Trigonal LaNi4Sb2 from first principles

LaNi4Sb2 was modelled from CaNi4Sb2 (R-3m) by replacing Ca by La.

Method
The geometry is from PBEsol (our DFT code, 420 eV cutoff) under symmetry constraints. Values from the hybrid HSE06 (our DFT code), the machine-learned potential MACE-MPA-0 and r2SCAN (VASP) follow a separate relaxation.

Computing times, on virtual CPUs of a shared AMD EPYC server
Method | k-points | One run
PBEsol (our DFT code) | 10×10×10 | 67 s on 1 CPU
MS1 (VASP) | 10×10×10 | not given
r2SCAN (VASP) | 10×10×10 | not given
HISS (our DFT code) | 8×8×8 | 55 s on 8 CPUs
HSE06 (our DFT code) | 8×8×8 | 62 s on 8 CPUs
MACE-MPA-0 | n/a | under 1 s on 1 CPU
PBEsol+DMFT (w2dynamics) | 10×10×10 | not given
One run is the wall time to compute the 7-atom cell from scratch, at fixed geometry with those k-points, plus any analysis of its bands, orbitals and charges, which differs between methods. DMFT's k-points and times are for primitive cells, which can have fewer atoms, and one run covers its bands and all the iterations of its loop.

A machine-learned potential finds that this structure, once disturbed, distorts and gains at least 13 meV per atom. The properties listed below are for a state with no moment on Ni. HSE06 tends to make a metal's bands too wide and its moments too large, so a GGA is often nearer to measurement. The density of states is a broadened average over interpolated bands, and can be 20% or more from the value at the Fermi level itself.

Structure
The crystal is trigonal (R-3m). Its primitive cell in extended XYZ format, in Å:
7
Lattice="4.1827 0 0 -2.0913 -3.6223 0 0 2.4149 -7.9095" pbc="T T T"
La 0 0 0
Ni 2.091 -1.207 -4.573
Ni 0 0 -3.337
Ni 2.091 1.207 -5.218
Ni 0 -2.415 -2.692
Sb 2.091 -1.207 -2.09
Sb 0 0 -5.819

Stability
At 0 K, MACE-MPA-0 finds almost no stiffness against one strain.

Properties
Formation energy (eV/atom): PBEsol gives −0.439, HSE06 gives −0.493, MACE-MPA-0 gives −0.431, r2SCAN gives −0.447
Volume per atom (Å³): PBEsol gives 17.12, HSE06 gives 17.47, MACE-MPA-0 gives 17.80, r2SCAN gives 17.56
Density of states at E_F (states/eV per atom): PBEsol gives 0.73, HSE06 gives 0.45, r2SCAN gives 0.69

It has no band gap in PBEsol, and the states at the Fermi level are mainly Ni d. It has none in HISS or HSE06 either. Dynamical mean-field theory (PBEsol+DMFT in w2dynamics; U = 8.5 eV and J = 0.93 eV on Ni d; a static U of 2 eV on Sb p; no 4f states) describes the paramagnet at 600 K. Such results depend on U and J, and some true Mott insulators stay metals. The paramagnet is a Fermi liquid. It has a mass enhancement of 1.4 and no large unscreened d moment.